Relaxed structures: Fe2O3

Biaxial strain was applied to Fe2O3 in the (0001) plane. Positive strain is tensile. The atoms and the rest of the lattice relaxed, so that the only stress is the imposed one.

Fe2O3 (R-3c), spin-polarized, relaxed in r2SCAN (VASP):
{"group": "R-3c", "cell": {"a": 5.041, "c": 13.731}, "sites": [["Fe", "12c", 0, 0, 0.1418], ["O", "18e", 0, 0.3092, 0.75]]}

Fe2O3 (R-3c), +1.5% biaxial strain in the (0001) plane, spin-polarized, relaxed in r2SCAN (VASP):
{"group": "R-3c", "cell": {"a": 5.117, "c": 13.533}, "sites": [["Fe", "12c", 0, 0, 0.1407], ["O", "18e", 0, 0.3091, 0.25]]}

Fe2O3 (R-3c), +1.5% biaxial strain in the (0001) plane, spin-polarized, relaxed in PBE (VASP):
{"group": "R-3c", "cell": {"a": 5.117, "c": 13.692}, "sites": [["Fe", "12c", 0, 0, 0.1402], ["O", "18e", 0, 0.3127, 0.75]]}

Fe2O3 (R-3c), +3% biaxial strain in the (0001) plane, spin-polarized, relaxed in r2SCAN (VASP):
{"group": "R-3c", "cell": {"a": 5.193, "c": 13.347}, "sites": [["Fe", "12c", 0, 0, 0.1397], ["O", "18e", 0, 0.3093, 0.25]]}

Fe2O3 (R-3c), +3% biaxial strain in the (0001) plane, spin-polarized, relaxed in PBE (VASP):
{"group": "R-3c", "cell": {"a": 5.192, "c": 13.521}, "sites": [["Fe", "12c", 0, 0, 0.1388], ["O", "18e", 0, 0.3134, 0.75]]}

Fe2O3 (R-3c), +4.5% biaxial strain in the (0001) plane, spin-polarized, relaxed in r2SCAN (VASP):
{"group": "R-3c", "cell": {"a": 5.268, "c": 13.17}, "sites": [["Fe", "12c", 0, 0, 0.1387], ["O", "18e", 0, 0.3096, 0.25]]}

Fe2O3 (R-3c), +4.5% biaxial strain in the (0001) plane, spin-polarized, relaxed in PBE (VASP):
{"group": "R-3c", "cell": {"a": 5.268, "c": 13.355}, "sites": [["Fe", "12c", 0, 0, 0.1374], ["O", "18e", 0, 0.3146, 0.75]]}

Fe2O3 (R-3c), +4.5% biaxial strain in the (0001) plane, other dimensions held, spin-polarized, relaxed in r2SCAN (VASP):
{"group": "R-3c", "cell": {"a": 5.268, "c": 13.729}, "sites": [["Fe", "12c", 0, 0, 0.139], ["O", "18e", 0, 0.3121, 0.25]]}

Fe2O3 (R-3c), +4.5% biaxial strain in the (0001) plane, other dimensions held, spin-polarized, relaxed in PBE (VASP):
{"group": "R-3c", "cell": {"a": 5.268, "c": 13.867}, "sites": [["Fe", "12c", 0, 0, 0.1365], ["O", "18e", 0, 0.3179, 0.75]]}
